Relaxed structures: InGa3Al2N6

Biaxial strain was applied to InGa3Al2N6 in the (0001) plane. Positive strain is tensile. Indices refer to the conventional cell of the ordered crystal (P3m1). The atoms and the rest of the lattice relaxed, so that the only stress is the imposed one.

InGa3Al2N6 (P3m1), -0.75% biaxial strain in the (0001) plane, relaxed in PBEsol (VASP):
{"group": "P3m1", "cell": {"a": 3.186, "c": 15.802}, "sites": [["Al", "1a", 0, 0, 0.8359], ["Al", "1b", "1/3", "2/3", 0.6794], ["Ga", "1a", 0, 0, 0.1602], ["Ga", "1b", "1/3", "2/3", 0.3242], ["Ga", "1b", "1/3", "2/3", 0.996], ["In", "1a", 0, 0, 0.5019], ["N", "1a", 0, 0, 0.0369], ["N", "1a", 0, 0, 0.3647], ["N", "1a", 0, 0, 0.7164], ["N", "1b", "1/3", "2/3", 0.2008], ["N", "1b", "1/3", "2/3", 0.5611], ["N", "1b", "1/3", "2/3", 0.8725]]}

InGa3Al2N6 (P3m1), -1.5% biaxial strain in the (0001) plane, relaxed in PBEsol (VASP):
{"group": "P3m1", "cell": {"a": 3.162, "c": 15.864}, "sites": [["Al", "1a", 0, 0, 0.8356], ["Al", "1b", "1/3", "2/3", 0.6791], ["Ga", "1a", 0, 0, 0.1598], ["Ga", "1b", "1/3", "2/3", 0.3238], ["Ga", "1b", "1/3", "2/3", 0.9957], ["In", "1a", 0, 0, 0.5013], ["N", "1a", 0, 0, 0.0373], ["N", "1a", 0, 0, 0.3649], ["N", "1a", 0, 0, 0.7167], ["N", "1b", "1/3", "2/3", 0.2011], ["N", "1b", "1/3", "2/3", 0.5615], ["N", "1b", "1/3", "2/3", 0.8729]]}

InGa3Al2N6 (P3m1), -2.25% biaxial strain in the (0001) plane, relaxed in PBEsol (VASP):
{"group": "P3m1", "cell": {"a": 3.138, "c": 15.926}, "sites": [["Al", "1a", 0, 0, 0.8354], ["Al", "1b", "1/3", "2/3", 0.6789], ["Ga", "1a", 0, 0, 0.1595], ["Ga", "1b", "1/3", "2/3", 0.3235], ["Ga", "1b", "1/3", "2/3", 0.9954], ["In", "1a", 0, 0, 0.5007], ["N", "1a", 0, 0, 0.0376], ["N", "1a", 0, 0, 0.3652], ["N", "1a", 0, 0, 0.7171], ["N", "1b", "1/3", "2/3", 0.2015], ["N", "1b", "1/3", "2/3", 0.562], ["N", "1b", "1/3", "2/3", 0.8732]]}

InGa3Al2N6 (P3m1), -2.25% biaxial strain in the (0001) plane, other dimensions held, relaxed in PBEsol (VASP):
{"group": "P3m1", "cell": {"a": 3.138, "c": 15.739}, "sites": [["Al", "1a", 0, 0, 0.8357], ["Al", "1b", "1/3", "2/3", 0.6793], ["Ga", "1a", 0, 0, 0.1598], ["Ga", "1b", "1/3", "2/3", 0.3238], ["Ga", "1b", "1/3", "2/3", 0.9957], ["In", "1a", 0, 0, 0.501], ["N", "1a", 0, 0, 0.0373], ["N", "1a", 0, 0, 0.3649], ["N", "1a", 0, 0, 0.7168], ["N", "1b", "1/3", "2/3", 0.2011], ["N", "1b", "1/3", "2/3", 0.5618], ["N", "1b", "1/3", "2/3", 0.8729]]}
